Relaxed structures: Pt2GeSi

In Pt2GeSi, every Pt atom was replaced by Ni or Pd. Each began in the structure of Pt2GeSi, and the atoms and the lattice relaxed within its symmetry.

Ni2GeSi (Pmc21), held on the lattice of Pt2GeSi, relaxed in PBE (VASP):
{"group": "Pmc2_1", "cell": {"a": 3.7, "b": 6.081, "c": 5.741}, "sites": [["Ge", "2b", 0.5, 0.1631, 0.8037], ["Ni", "2a", 0, 0.0591, 0.4888], ["Ni", "2b", 0.5, 0.4563, 0.5063], ["Si", "2a", 0, 0.3399, 0.2012]]}
